Computed properties of Cs2Bi2O5 (P1)

The starting structure is a calculated one from the Open Quantum Materials Database.

How was it computed?
We optimised the atoms and lattice with plane-wave PBEsol in VASP. We then ran G0W0@r2SCAN (VASP) on the result.

Computing times, on virtual CPUs of a shared Intel Xeon server
Method | k-points | One run
PBEsol (VASP) | 5×4×4 | 5.3 min on 1 CPU
mTASK (VASP) | 5×4×4 | 4.3 min on 2 CPUs
HSE06 (VASP) | 3×3×2 | 93 s on 16 CPUs
DD-r2SCANH (VASP) | 3×3×2 | 1.7 min on 16 CPUs
G0W0@r2SCAN (VASP) | 2×2×2 | 8.1 min on 16 CPUs
evGW0@r2SCAN (VASP) | 2×2×2 | 29 min on 16 CPUs
One run is the wall time to compute the 9-atom cell from scratch, at fixed geometry with those k-points, plus any analysis of its bands, orbitals and charges, which differs between methods. One run of DD-r2SCANH (VASP) leaves out the run for its permittivity.

The G0W0@r2SCAN gap is rough, as its basis and k-mesh aren't fully converged. Spin-orbit coupling is left out of the properties listed below, though the crystal holds Bi.

Where are the atoms?
data_Cs2Bi2O5
_symmetry_space_group_name_H-M 'P1'
_symmetry_Int_Tables_number 1
_cell_length_a 5.898
_cell_length_b 6.641
_cell_length_c 6.914
_cell_angle_alpha 115.08
_cell_angle_beta 94.08
_cell_angle_gamma 115.76
loop_
_atom_site_label
_atom_site_fract_x
_atom_site_fract_y
_atom_site_fract_z
O1 0.3974 0.3425 0.8673
O2 0.4251 0.295 0.4551
O3 0.9446 0.4488 0.8642
O4 0.3721 0.7805 0.6947
O5 0.8623 0.1316 0.4162
Cs1 0.0038 0.9787 0.9852
Cs2 0.8044 0.5844 0.2954
Bi1 0.567 0.1357 0.618
Bi2 0.2158 0.4283 0.6709

What is known of its stability?
At 0 K, PBEsol finds no imaginary vibration at the zone centre.

What does the calculation predict?
Band gap (eV): PBEsol gives 1.35, G0W0@r2SCAN gives 2.87
Formation energy (eV/atom): PBEsol gives −1.296
Volume per atom (Å³): PBEsol gives 23.31
Mean static permittivity: PBEsol gives 13.3

In PBEsol the gap is nearly direct; the valence edge is mainly O p; the conduction edge is mainly O p and Bi s. The self-consistent evGW0@r2SCAN in the program VASP gives a band gap of 3.09 eV. r2SCAN in the program VASP has no result, as it relaxes the crystal to another structure. r2SCAN in the program GPAW has no result, as it relaxes the crystal to another structure.